Relaxed structures: Sn2SO3

One point defect at a time was put into Sn2SO3: Sn vacancy (6-fold site); S-on-Sn antisite (6-fold site); Sn interstitial. The perfect cell has 24 atoms. Its lattice was held, and the atoms relaxed.

A neutral Sn vacancy (6-fold site) in Sn2SO3 (R-3m), 24-atom cell, spin-polarized, relaxed in r2SCAN (VASP):
{"group": "R-3m", "cell": {"a": 6.727, "c": 30.399}, "sites": [["O", "18h", 0.0341, 0.517, 0.1085], ["O", "18h", 0.0676, 0.5338, 0.6209], ["S", "6c", 0, 0, 0.1401], ["S", "6c", 0, 0, 0.3599], ["Sn", "3a", 0, 0, 0], ["Sn", "18h", 0.0063, 0.5032, 0.7525]]}

A neutral Sn vacancy (6-fold site) in Sn2SO3 (R-3m), 24-atom cell, spin-polarized, relaxed in PBEsol (VASP):
{"group": "R-3m", "cell": {"a": 6.717, "c": 30.39}, "sites": [["O", "18h", 0.0302, 0.5151, 0.1093], ["O", "18h", 0.0651, 0.5325, 0.6213], ["S", "6c", 0, 0, 0.1397], ["S", "6c", 0, 0, 0.3591], ["Sn", "3a", 0, 0, 0], ["Sn", "18h", 0.0033, 0.5016, 0.7525]]}

A neutral S-on-Sn antisite (6-fold site) in Sn2SO3 (R-3m), 24-atom cell, relaxed in r2SCAN (VASP):
24
Lattice="0 -4.7569 -4.7569 -4.7569 0 4.7569 -4.2646 4.2646 -9.0216" pbc="T T T"
Sn -3.327 -1.563 -10.365
O -3.644 0.708 -10.053
S -5.264 0.931 -9.991
O -5.325 0.708 -8.372
Sn -5.637 -1.563 -8.055
Sn -3.162 0.899 -7.89
S -3.091 -1.548 -7.819
O -5.951 -1.608 -5.922
O -3.038 1.14 -5.843
O -5.283 3.026 -5.254
O -1.438 -3.318 -3.564
Sn -1.132 -1.35 -3.6
S -3.566 -1.006 -3.537
Sn -3.413 -3.708 -3.384
S -8.139 3.426 -3.353
O -5.872 1.14 -3.009
O -3.593 -3.318 -1.409
O -1.156 -1.825 -1.127
Sn -3.629 -1.35 -1.103
O -5.668 -1.033 -0.882
Sn -5.682 1.058 -0.896
O -3.637 0.789 -0.765
O -5.551 0.789 1.149
S -3.38 -1.48 1.406

A neutral S-on-Sn antisite (6-fold site) in Sn2SO3 (R-3m), 24-atom cell, relaxed in PBEsol (VASP):
24
Lattice="0 -4.7499 -4.7499 -4.7499 0 4.7499 -4.2652 4.2652 -9.0151" pbc="T T T"
Sn -3.33 -1.555 -10.356
O -3.649 0.718 -10.066
S -5.287 0.922 -10.008
O -5.345 0.718 -8.37
Sn -5.635 -1.555 -8.05
Sn -3.175 0.911 -7.895
S -3.091 -1.542 -7.812
O -5.939 -1.602 -5.91
O -3.054 1.128 -5.834
O -5.3 3.049 -5.271
Sn -1.118 -1.346 -3.577
O -1.41 -3.327 -3.53
S -3.562 -1.012 -3.532
Sn -3.408 -3.686 -3.379
S -8.14 3.432 -3.361
O -5.863 1.128 -3.025
O -3.559 -3.327 -1.381
O -1.155 -1.808 -1.126
Sn -3.606 -1.346 -1.088
O -5.662 -1.049 -0.883
Sn -5.682 1.048 -0.903
O -3.624 0.802 -0.775
O -5.554 0.802 1.156
S -3.36 -1.467 1.419

A neutral Sn interstitial in Sn2SO3 (R-3m), 24-atom cell, relaxed in r2SCAN (VASP):
{"group": "R3m", "cell": {"a": 6.727, "c": 30.399}, "sites": [["O", "9b", 0.0538, 0.5269, 0.8006], ["O", "9b", 0.0706, 0.5353, 0.3077], ["O", "9b", 0.1676, 0.3353, 0.9109], ["O", "9b", 0.1975, 0.3949, 0.397], ["S", "3a", 0, 0, 0.0472], ["S", "3a", 0, 0, 0.3244], ["S", "3a", 0, 0, 0.5497], ["S", "3a", 0, 0, 0.8209], ["Sn", "3a", 0, 0, 0.1808], ["Sn", "3a", 0, 0, 0.6867], ["Sn", "3a", 0, 0, 0.9519], ["Sn", "9b", 0.0008, 0.5004, 0.4337], ["Sn", "9b", 0.0047, 0.5024, 0.9361]]}

A neutral Sn interstitial in Sn2SO3 (R-3m), 24-atom cell, relaxed in PBEsol (VASP):
{"group": "R3m", "cell": {"a": 6.717, "c": 30.39}, "sites": [["O", "9b", 0, 0.5, 0.5766], ["O", "9b", 0.0511, 0.5256, 0.8014], ["O", "9b", 0.0678, 0.5339, 0.3078], ["O", "9b", 0.1958, 0.3917, 0.3968], ["S", "3a", 0, 0, 0.0471], ["S", "3a", 0, 0, 0.3242], ["S", "3a", 0, 0, 0.5494], ["S", "3a", 0, 0, 0.8212], ["Sn", "3a", 0, 0, 0.1816], ["Sn", "3a", 0, 0, 0.6869], ["Sn", "3a", 0, 0, 0.9521], ["Sn", "9b", 0.0006, 0.5003, 0.434], ["Sn", "9b", 0.0048, 0.5024, 0.9358]]}
